Relaxed structures: La2Mo2O7

In La2Mo2O7, one O atom in 28 (next to 2 Mo) was replaced by Cl or Se. All runs used one cell of 44 atoms, in which the atoms and the lattice relaxed.

Cl substituting for O (next to 2 Mo) in La2Mo2O7 (I41/amd), 1 in 28, spin-polarized, relaxed in r2SCAN:
44
Lattice="-5.3171 0.0688 5.354 -5.3171 -0.0688 -5.354 0 -10.7566 -0.137" pbc="T T T"
O -5.324 -5.487 -5.364
O -5.293 -0.134 -3.271
Cl -4.813 -8.102 -2.78
O -8.017 -4.851 -2.676
O -5.855 -2.724 -2.711
O -2.667 -2.724 -2.711
O -5.293 -5.313 -2.151
La -6.888 -9.707 -1.569
Mo -6.665 -4.021 -1.35
La -3.974 -1.363 -1.36
La -9.356 -6.868 -1.295
Mo -3.873 -6.517 -1.252
O -8.019 -2.757 -0.56
O -2.553 -7.953 -0.517
O -5.324 -10.716 -0.196
O -2.172 -10.742 -0.166
O -5.199 -7.346 0.026
O -7.489 -5.392 -0.039
O -3.086 -5.187 -0.019
O -5.351 -3.147 -0.025
O -0.034 -2.232 -0.044
O -8.403 -0.192 -0.049
O -7.871 -8.182 0.312
O -2.701 -2.621 0.491
Mo -9.19 -9.618 1.046
La -4.039 -9.267 1.09
Mo -6.622 -6.679 1.266
La -9.292 -4.015 1.291
Mo -4.029 -3.942 1.318
Mo -1.348 -1.357 1.282
La -1.571 -6.428 1.363
La -6.575 -1.32 1.375
O -5.328 -5.337 2.126
O -7.939 -10.29 2.51
O -5.806 -8.033 2.574
O -2.717 -8.033 2.574
O -7.939 -5.776 2.639
O -4.89 -2.655 2.643
O -2.7 -0.527 2.607
O -5.328 0.028 3.159
Mo -6.622 -9.387 3.882
La -6.575 -3.989 3.91
Mo -4.029 -1.367 3.968
O -5.199 -8.72 5.123

Cl substituting for O (next to 2 Mo) in La2Mo2O7 (I41/amd), 1 in 28, spin-polarized, relaxed in PBEsol:
44
Lattice="-5.2759 0.0686 5.316 -5.2759 -0.0686 -5.316 0 -10.6793 -0.1366" pbc="T T T"
O -5.284 -5.451 -5.326
O -5.25 -0.124 -3.237
Cl -4.776 -8.044 -2.76
O -7.965 -4.809 -2.655
O -5.8 -2.704 -2.692
O -2.646 -2.704 -2.692
O -5.25 -5.284 -2.148
La -6.835 -9.654 -1.575
La -9.287 -6.834 -1.275
Mo -3.835 -6.473 -1.25
Mo -6.614 -3.994 -1.342
La -3.942 -1.36 -1.341
O -7.96 -2.732 -0.551
O -2.524 -7.898 -0.522
O -2.163 -10.664 -0.161
O -5.284 -10.637 -0.195
O -10.422 -8.729 -0.228
O -5.147 -7.29 0.023
O -7.439 -5.355 -0.043
O -3.065 -5.144 -0.024
O -5.315 -3.12 -0.02
O -0.039 -2.22 -0.048
O -8.34 -0.195 -0.044
O -7.799 -8.121 0.317
O -2.684 -2.608 0.483
Mo -9.111 -9.546 1.045
La -4.012 -9.185 1.07
Mo -6.574 -6.633 1.256
La -9.218 -3.98 1.273
Mo -4.002 -3.914 1.306
Mo -1.338 -1.346 1.274
La -1.559 -6.365 1.37
La -6.522 -1.303 1.373
O -5.289 -5.3 2.111
O -7.876 -10.221 2.5
O -5.751 -7.975 2.556
O -2.693 -7.975 2.556
O -7.876 -5.729 2.612
O -4.854 -2.636 2.624
O -2.689 -0.531 2.587
O -5.289 0.029 3.137
Mo -6.574 -9.317 3.855
La -6.522 -3.968 3.874
Mo -4.002 -1.357 3.941

Se substituting for O (next to 2 Mo) in La2Mo2O7 (I41/amd), 1 in 28, spin-polarized, relaxed in r2SCAN:
44
Lattice="-5.3047 0.1105 5.3562 -5.3047 -0.1105 -5.3562 0 -10.8507 -0.2198" pbc="T T T"
O -5.321 -5.577 -5.383
La -3.972 -4.161 -4.075
O -5.254 -0.229 -3.339
Se -4.774 -8.193 -2.843
O -2.597 -5.871 -2.713
O -8.016 -4.872 -2.665
O -5.868 -2.768 -2.733
O -2.68 -2.768 -2.733
O -5.254 -5.307 -2.128
La -6.901 -9.843 -1.734
Mo -6.656 -4.055 -1.365
La -3.972 -1.375 -1.391
La -9.358 -6.985 -1.269
Mo -3.826 -6.569 -1.283
O -8.005 -2.8 -0.593
O -2.502 -7.976 -0.541
O -5.321 -10.81 -0.303
O -2.175 -10.84 -0.283
O -0.043 -2.263 -0.07
O -8.381 -0.244 -0.075
O -5.128 -7.251 0.045
O -7.48 -5.436 -0.047
O -3.077 -5.181 -0.035
O -5.348 -3.162 -0.04
O -7.806 -8.3 0.211
O -2.7 -2.625 0.483
La -4.053 -9.291 0.94
Mo -9.131 -9.707 0.953
Mo -6.587 -6.688 1.254
Mo -4.02 -3.954 1.298
Mo -1.351 -1.37 1.256
La -6.556 -1.337 1.34
La -1.597 -6.433 1.404
O -5.331 -5.345 2.113
O -7.902 -10.405 2.383
O -5.824 -8.083 2.513
O -2.819 -8.083 2.513
O -4.879 -2.657 2.623
O -2.712 -0.553 2.555
O -5.331 0.03 3.134
Mo -6.587 -9.477 3.772
La -6.556 -3.978 3.906
Mo -4.02 -1.36 3.948
O -5.128 -8.915 4.981

Se substituting for O (next to 2 Mo) in La2Mo2O7 (I41/amd), 1 in 28, spin-polarized, relaxed in PBEsol:
44
Lattice="-5.2621 0.1078 5.3154 -5.2621 -0.1078 -5.3154 0 -10.78 -0.2141" pbc="T T T"
O -5.28 -5.545 -5.339
O -5.203 -0.224 -3.298
Se -4.744 -8.139 -2.818
O -5.826 -2.749 -2.711
O -2.657 -2.749 -2.711
O -7.961 -4.826 -2.643
O -5.203 -5.274 -2.125
La -6.852 -9.799 -1.733
Mo -6.599 -4.03 -1.355
La -3.936 -1.373 -1.364
Mo -3.783 -6.522 -1.284
La -9.283 -6.959 -1.233
O -7.946 -2.78 -0.581
O -2.469 -7.938 -0.547
O -2.171 -10.764 -0.265
O -5.28 -10.733 -0.297
O -7.433 -5.406 -0.056
O -0.048 -2.254 -0.073
O -8.307 -0.251 -0.064
O -5.084 -7.177 0.048
O -3.045 -5.139 -0.043
O -5.31 -3.136 -0.034
O -7.731 -8.232 0.225
O -2.684 -2.61 0.474
La -4.02 -9.211 0.912
Mo -9.046 -9.648 0.963
Mo -6.539 -6.651 1.238
Mo -1.337 -1.36 1.248
La -9.198 -4.017 1.257
Mo -3.989 -3.928 1.287
La -6.497 -1.317 1.345
La -1.59 -6.371 1.412
O -5.287 -5.311 2.091
O -7.828 -10.34 2.396
O -5.802 -8.031 2.497
O -2.801 -8.031 2.497
O -2.699 -0.564 2.536
O -7.828 -5.722 2.598
O -4.84 -2.641 2.604
O -5.287 0.029 3.118
Mo -6.539 -9.411 3.756
La -6.497 -3.965 3.863
Mo -3.989 -1.354 3.922
O -5.084 -8.885 4.946
